Trigonal CsTlBa2Br6 from first principles

CsTlBa2Br6 was built from KTlPb2Br6 (R3) by replacing Pb by Ba, then replacing K by Cs.

The geometry is from r2SCAN (our DFT code, 500 eV cutoff) under symmetry constraints. Single-point runs followed with the hybrid HSE06 (VASP). Values from PBEsol (our DFT code) follow a separate relaxation.

Computing times, on virtual CPUs of a shared AMD EPYC server
Method | k-points | One run
r2SCAN (our DFT code) | 4×4×4 | 72 s on 1 CPU
PBEsol (our DFT code) | 4×4×4 | 27 s on 1 CPU
LAK (VASP) | 4×4×4 | not given
r2SCAN-L (VASP) | 4×4×4 | not given
SOGGA11-X (VASP) | 2×2×2 | not given
HSE06 (VASP) | 2×2×2 | not given
HSE06+BSE (VASP) | 3×3×3 | not given
One run is the wall time to compute the 10-atom cell from scratch, at fixed geometry with those k-points, plus any analysis of its bands, orbitals and charges, which differs between methods. The time of a method with +BSE in its name includes its semilocal bands and screening, but not the run whose gap it borrows.

Spin-orbit coupling is left out of the properties listed below, though the crystal holds Tl. The formation energy's elemental references include the Br2 molecule.

Property | r2SCAN | HSE06 | PBEsol
Band gap (eV) | 4.80 | 5.32 | 4.33
Formation energy (eV/atom) | −2.186 | n/a | −1.947
Volume per atom (Å³) | 45.47 | n/a | 43.41
Mean static permittivity | 7.3 | n/a | 7.5
Bulk modulus (GPa) | n/a | n/a | 15
Harmonic-mean electron mass (m_e) | 1.088 | n/a | 1.188

In r2SCAN the gap is direct; the valence edge is mainly Br p and Tl s. SOGGA11-X typically makes a semiconductor's gap 1.6 eV too wide. The hybrid SOGGA11-X in the program VASP disagrees on the band gap, giving 6.70 eV. Excitons were added by the Bethe-Salpeter equation (HSE06+BSE, in VASP), on PBEsol bands moved rigidly to the gap of HSE06. In tests, such excitons' binding energies lay up to 35% above those of published calculations. The ions are held still. In a polar crystal their screening weakens the real binding, at times severalfold if it is well under 1 eV. The equation's k-mesh and limited bands can put its refractive index 5% off, or 10% near the absorption edge. HSE06's gap is often 1 to 3 eV too narrow in a wide-gap crystal, and about 1 eV in a thin film, which puts the excitons too low by as much, and an index up to 15% too high. In HSE06+BSE, the lowest direct exciton's binding energy is 1.06 eV, the lowest bright exciton's energy is 4.26 eV and the mean refractive index at 589 nm is 1.97. The binding energy counts from the smallest direct gap, and that exciton is bright.

At 0 K, r2SCAN finds no imaginary vibration at the zone centre.

data_CsTlBa2Br6
_symmetry_space_group_name_H-M 'R3'
_symmetry_Int_Tables_number 146
_cell_length_a 8.567
_cell_length_b 8.567
_cell_length_c 21.463
_cell_angle_alpha 90
_cell_angle_beta 90
_cell_angle_gamma 120
loop_
_atom_site_label
_atom_site_fract_x
_atom_site_fract_y
_atom_site_fract_z
Cs1 0 0 0.0102
Br1 0.3551 0.3013 0.2142
Br2 0.0303 0.4206 0.051
Tl1 0 0 0.4934
Ba1 0 0 0.2826
Ba2 0 0 0.7883

Cs has 6 Br at 3.59 to 3.77 Å; Ba has 6 Br at 3.20 to 3.24 Å; Tl has 6 Br at 3.35 to 3.43 Å.